Computed properties of ZnGe2SiO5 (P3m1)

ZnGe2SiO5 was built from ZnGe2SnO5 (P3m1; itself made from Ge2Sb2Te5 by substitution) by replacing Sn by Si.

rVV10: plane-wave DFT, gave the structure
r2SCAN+rVV10: meta-GGA DFT, relaxed for itself

Computing times, on virtual CPUs of a shared Intel Xeon (Granite Rapids) server
Method | k-points | One run
rVV10 | 10×10×2 | 55 s on 1 CPU
r2SCAN+rVV10 | 10×10×2 | 45 s on 1 CPU
One run is the wall time to compute the 9-atom cell from scratch, at fixed geometry with those k-points, plus any analysis of its bands, orbitals and charges, which differs between methods.

A machine-learned potential finds that this structure, once disturbed, distorts and gains at least 94 meV per atom. The density of states is a broadened average over interpolated bands, and can be 20% or more from the value at the Fermi level itself. The geometry comes from the rVV10 functional, which tends to make lattice constants too large, by up to about 3%.

Property | Method and value
Formation energy (eV/atom) | rVV10 gives −1.409
Volume per atom (Å³) | rVV10 gives 13.32, r2SCAN+rVV10 gives 12.67
Density of states at E_F (states/eV per atom) | rVV10 gives 0.12, r2SCAN+rVV10 gives 0.12
Highest phonon at Γ (cm⁻¹) | rVV10 gives 685, r2SCAN+rVV10 gives 771

It has no band gap in rVV10, and the states at the Fermi level are mainly O p and Ge p.

At 0 K, rVV10 finds a vibration that is very soft or unstable.

The crystal is trigonal (P3m1). Its primitive cell in POSCAR format:
ZnGe2SiO5
1.0
2.9898 0 0
-1.4949 2.5893 0
0 0 15.4888
O Zn Ge Si
5 1 2 1
Direct
0 0 0.0312
0.6667 0.3333 0.7734
0.3333 0.6667 0.2995
0.3333 0.6667 0.5775
0.6667 0.3333 0.4081
0 0 0.6134
0.3333 0.6667 0.8422
0.6667 0.3333 0.0987
0 0 0.356